Relaxed structures: Pd2TeSeO6

A uniaxial stress strained Pd2TeSeO6 along [010]. Positive strain is tensile. Indices refer to the conventional cell of the ordered crystal (Cm). The atoms and the rest of the lattice relaxed, so that the only stress is the imposed one.

Pd2TeSeO6 (Cm), -1% uniaxial strain along [010], relaxed in rVV10:
{"group": "Cm", "cell": {"a": 8.207, "b": 7.044, "c": 6.468, "beta": 126.53}, "sites": [["O", "2a", 0.2265, 0.5, 0.8232], ["O", "2a", 0.2741, 0, 0.1831], ["O", "4b", 0.0457, 0.1963, 0.3061], ["O", "4b", 0.4603, 0.2872, 0.7013], ["Pd", "4b", 0.2503, 0.2531, 0.0031], ["Se", "2a", 0.2053, 0, 0.4126], ["Te", "2a", 0.2816, 0.5, 0.5601]]}

Pd2TeSeO6 (Cm), +1% uniaxial strain along [010], relaxed in rVV10:
{"group": "Cm", "cell": {"a": 8.045, "b": 7.187, "c": 6.471, "beta": 125.81}, "sites": [["O", "2a", 0.2254, 0.5, 0.8293], ["O", "2a", 0.2746, 0, 0.1771], ["O", "4b", 0.0456, 0.1936, 0.306], ["O", "4b", 0.4607, 0.2903, 0.7008], ["Pd", "4b", 0.2504, 0.2531, 0.0033], ["Se", "2a", 0.2047, 0, 0.4077], ["Te", "2a", 0.2819, 0.5, 0.5657]]}

Pd2TeSeO6 (Cm), +2% uniaxial strain along [010], relaxed in rVV10:
{"group": "Cm", "cell": {"a": 7.959, "b": 7.258, "c": 6.481, "beta": 125.38}, "sites": [["O", "2a", 0.2254, 0.5, 0.8329], ["O", "2a", 0.2742, 0, 0.1735], ["O", "4b", 0.0452, 0.1924, 0.3056], ["O", "4b", 0.4613, 0.2917, 0.7009], ["Pd", "4b", 0.2505, 0.253, 0.0033], ["Se", "2a", 0.2039, 0, 0.4044], ["Te", "2a", 0.2826, 0.5, 0.5695]]}

Pd2TeSeO6 (Cm), +2% uniaxial strain along [010], other dimensions held, relaxed in rVV10:
{"group": "Cm", "cell": {"a": 8.126, "b": 7.258, "c": 6.467, "beta": 126.19}, "sites": [["O", "2a", 0.2247, 0.5, 0.8301], ["O", "2a", 0.2743, 0, 0.1757], ["O", "4b", 0.0462, 0.1926, 0.3042], ["O", "4b", 0.4604, 0.2914, 0.7027], ["Pd", "4b", 0.2505, 0.2531, 0.0034], ["Se", "2a", 0.2033, 0, 0.4048], ["Te", "2a", 0.2836, 0.5, 0.569]]}
